Relaxed structures: Ta4W

Films of Ta4W with (100) faces were cut to different thicknesses. Each has the bulk's composition, and bare surfaces. Indices refer to the conventional cell of the ordered crystal (I4/m). On the cubic axes of the simpler crystal in which Ta and W aren't told apart, (100) is of the type {210}. The in-plane lattice was held at the bulk's, and all atoms relaxed.

The (100) surface of Ta4W (I4/m), 3.6 Å film, relaxed in r2SCAN (our DFT code):
5
Lattice="3.2553 0 0 0 7.3499 0 0 0 16.014" pbc="T T F"
Ta 1.628 1.059 6.911
Ta 0 5.826 7.116
W 1.628 3.675 8.007
Ta 0 1.524 8.898
Ta 1.628 6.291 9.103

The (100) surface of Ta4W (I4/m), 3.6 Å film, relaxed in PBEsol (our DFT code):
5
Lattice="3.233 0 0 0 7.2987 0 0 0 16.014" pbc="T T F"
Ta 1.616 1.047 6.909
Ta 0 5.801 7.118
W 1.616 3.649 8.007
Ta 0 1.497 8.896
Ta 1.616 6.252 9.105

The (100) surface of Ta4W (I4/m), 3.6 Å film, relaxed in GAM (VASP):
5
Lattice="3.2794 0 0 0 7.3663 0 0 0 16.014" pbc="T T F"
Ta 1.64 1.023 6.861
Ta 0 5.947 7.091
W 1.64 3.683 8.007
Ta 0 1.42 8.923
Ta 1.64 6.343 9.153

The (100) surface of Ta4W (I4/m), 3.6 Å film, relaxed in r2SCAN+SOC (our DFT code):
5
Lattice="3.255 0 0 0 7.3509 0 0 0 16.014" pbc="T T F"
Ta 1.627 1.047 6.897
Ta 0 5.848 7.116
W 1.627 3.675 8.007
Ta 0 1.503 8.898
Ta 1.627 6.304 9.117

The (100) surface of Ta4W (I4/m), 7.3 Å film, relaxed in r2SCAN (our DFT code):
10
Lattice="3.2553 0 0 0 7.3499 0 0 0 19.6632" pbc="T T F"
Ta 1.628 0.678 6.746
Ta 0 5.814 7.308
W 1.628 3.742 8.027
Ta 0 1.51 8.698
Ta 1.628 6.632 9.5
Ta 0 4.393 10.163
Ta 1.628 2.165 10.965
W 0 7.283 11.636
Ta 1.628 5.211 12.355
Ta 0 2.997 12.917

The (100) surface of Ta4W (I4/m), 7.3 Å film, relaxed in PBEsol (our DFT code):
10
Lattice="3.233 0 0 0 7.2987 0 0 0 19.6632" pbc="T T F"
Ta 1.616 0.687 6.759
Ta 0 5.782 7.318
W 1.616 3.715 8.036
Ta 0 1.494 8.711
Ta 1.616 6.583 9.498
Ta 0 4.365 10.165
Ta 1.616 2.155 10.952
W 0 7.233 11.627
Ta 1.616 5.166 12.345
Ta 0 2.962 12.904

The (100) surface of Ta4W (I4/m), 7.3 Å film, relaxed in GAM (VASP):
10
Lattice="3.2794 0 0 0 7.3663 0 0 0 19.6632" pbc="T T F"
Ta 1.64 0.738 6.706
Ta 0 5.866 7.301
W 1.64 3.724 8.015
Ta 0 1.495 8.723
Ta 1.64 6.64 9.492
Ta 0 4.409 10.171
Ta 1.64 2.188 10.94
W 0 7.325 11.648
Ta 1.64 5.183 12.362
Ta 0 2.945 12.957

The (100) surface of Ta4W (I4/m), 7.3 Å film, relaxed in r2SCAN+SOC (our DFT code):
10
Lattice="3.255 0 0 0 7.3509 0 0 0 19.6632" pbc="T T F"
Ta 1.627 0.681 6.746
Ta 0 5.817 7.311
W 1.627 3.735 8.029
Ta 0 1.511 8.701
Ta 1.627 6.633 9.5
Ta 0 4.393 10.164
Ta 1.627 2.165 10.962
W 0 7.291 11.634
Ta 1.627 5.21 12.353
Ta 0 2.995 12.917

The (100) surface of Ta4W (I4/m), 10.9 Å film, relaxed in r2SCAN (our DFT code):
15
Lattice="3.2553 0 0 0 7.3499 0 0 0 23.3125" pbc="T T F"
Ta 1.628 0.642 6.746
Ta 0 5.82 7.32
W 1.628 3.753 8.071
Ta 0 1.534 8.684
Ta 1.628 6.66 9.5
Ta 0 4.398 10.146
Ta 1.628 2.155 10.969
W 0 0 11.656
Ta 1.628 5.195 12.344
Ta 0 2.952 13.167
Ta 1.628 0.69 13.812
Ta 0 5.816 14.628
W 1.628 3.597 15.241
Ta 0 1.53 15.992
Ta 1.628 6.708 16.567

The (100) surface of Ta4W (I4/m), 10.9 Å film, relaxed in PBEsol (our DFT code):
15
Lattice="3.233 0 0 0 7.2987 0 0 0 23.3125" pbc="T T F"
Ta 1.616 0.664 6.773
Ta 0 5.795 7.336
W 1.616 3.734 8.091
Ta 0 1.523 8.714
Ta 1.616 6.613 9.51
Ta 0 4.381 10.162
Ta 1.616 2.156 10.967
W 0 0 11.656
Ta 1.616 5.143 12.345
Ta 0 2.918 13.15
Ta 1.616 0.686 13.802
Ta 0 5.776 14.599
W 1.616 3.564 15.222
Ta 0 1.503 15.976
Ta 1.616 6.634 16.54

The (100) surface of Ta4W (I4/m), 10.9 Å film, relaxed in GAM (VASP):
15
Lattice="3.2794 0 0 0 7.3663 0 0 0 23.3125" pbc="T T F"
Ta 1.64 0.756 6.71
Ta 0 5.883 7.28
W 1.64 3.731 8.007
Ta 0 1.515 8.73
Ta 1.64 6.658 9.459
Ta 0 4.404 10.111
Ta 1.64 2.168 10.98
W 0 0 11.656
Ta 1.64 5.199 12.333
Ta 0 2.962 13.202
Ta 1.64 0.708 13.853
Ta 0 5.851 14.583
W 1.64 3.635 15.306
Ta 0 1.483 16.033
Ta 1.64 6.61 16.603

The (100) surface of Ta4W (I4/m), 10.9 Å film, relaxed in r2SCAN+SOC (our DFT code):
15
Lattice="3.255 0 0 0 7.3509 0 0 0 23.3125" pbc="T T F"
Ta 1.627 0.648 6.743
Ta 0 5.821 7.317
W 1.627 3.746 8.066
Ta 0 1.531 8.688
Ta 1.627 6.659 9.497
Ta 0 4.397 10.142
Ta 1.627 2.154 10.969
W 0 0 11.656
Ta 1.627 5.197 12.343
Ta 0 2.954 13.17
Ta 1.627 0.692 13.816
Ta 0 5.819 14.625
W 1.627 3.605 15.247
Ta 0 1.53 15.995
Ta 1.627 6.703 16.569
